Trigonal RbPtO6Cl from first principles

This crystal was built from RbPtO6I (P312) by replacing I by Cl.

Structure relaxed by r2SCAN in our DFT code. Also run on that structure: the hybrid HSE06 (our DFT code). Relaxed separately: PBEsol (our DFT code).

Computing times, on virtual CPUs of a shared AMD EPYC server
Method | k-points | One run
r2SCAN (our DFT code) | 6×6×4 | 30 s on 1 CPU
PBEsol (our DFT code) | 6×6×4 | 20 s on 1 CPU
r2SCAN+D3(BJ)-ATM (our DFT code) | 6×6×4 | 18 s on 1 CPU
TASK (VASP) | 6×6×4 | not given
CAM-B3LYP (VASP) | 3×3×2 | not given
HSE06 (our DFT code) | 3×3×2 | 31 s on 1 CPU
HSE06+BSE (VASP) | 7×7×5 | not given
One run is the wall time to compute the 9-atom cell from scratch, at fixed geometry with those k-points, plus any analysis of its bands, orbitals and charges, which differs between methods. The time of a method with +BSE in its name includes its semilocal bands and screening, but not the run whose gap it borrows.

Spin-orbit coupling is left out of the properties listed below, though the crystal holds Pt.

Property | r2SCAN | HSE06 | PBEsol
Band gap (eV) | 2.17 | 3.50 | 1.59
Formation energy (eV/atom) | −0.243 | n/a | −0.326
Volume per atom (Å³) | 14.64 | n/a | 14.55
Mean static permittivity | 8.3 | n/a | 9.2
Bulk modulus (GPa) | n/a | n/a | 65
Mean electronic permittivity | 4.24 | n/a | 4.98

In r2SCAN the gap is indirect; the valence edge is mainly O p and Pt d. CAM-B3LYP typically makes a semiconductor's gap 2.5 eV too wide. The hybrid CAM-B3LYP in the program VASP disagrees on the band gap, giving 6.65 eV. Excitons were added by the Bethe-Salpeter equation (HSE06+BSE, in VASP), on r2SCAN bands moved rigidly to the gap of HSE06. In tests, such excitons' binding energies lay 10 to 90% above those of published calculations. The ions are held still. In a polar crystal their screening weakens the real binding, at times severalfold if it is well under 1 eV. HSE06's gap is often 1 to 3 eV too narrow in a wide-gap crystal, and about 1 eV in a thin film, which puts the excitons too low by as much, and an index up to 15% too high. In HSE06+BSE, the lowest direct exciton's binding energy is 1.37 eV and the lowest bright exciton's energy is 2.68 eV. The binding energy counts from the smallest direct gap, and that exciton is dark or weak.

At 0 K, r2SCAN finds no imaginary vibration at the zone centre.

The crystal is trigonal (P312). Its primitive cell in JSON:
{"lattice_angstrom": [[4.8958, 0.0, 0.0], [-2.4479, 4.2399, 0.0], [0.0, 0.0, 6.3468]], "species": ["O", "O", "O", "O", "O", "O", "Rb", "Cl", "Pt"], "fractional": [[0.3871, 0.042, 0.6559], [0.958, 0.3451, 0.6559], [0.6549, 0.6129, 0.6559], [0.958, 0.6129, 0.3441], [0.6549, 0.042, 0.3441], [0.3871, 0.3451, 0.3441], [0.0, 0.0, 0.0], [0.6667, 0.3333, 0.5], [0.3333, 0.6667, 0.5]]}

Rb has 6 O at 2.83 Å; Pt has 6 O at 1.99 Å; Cl has 6 O at 1.71 Å.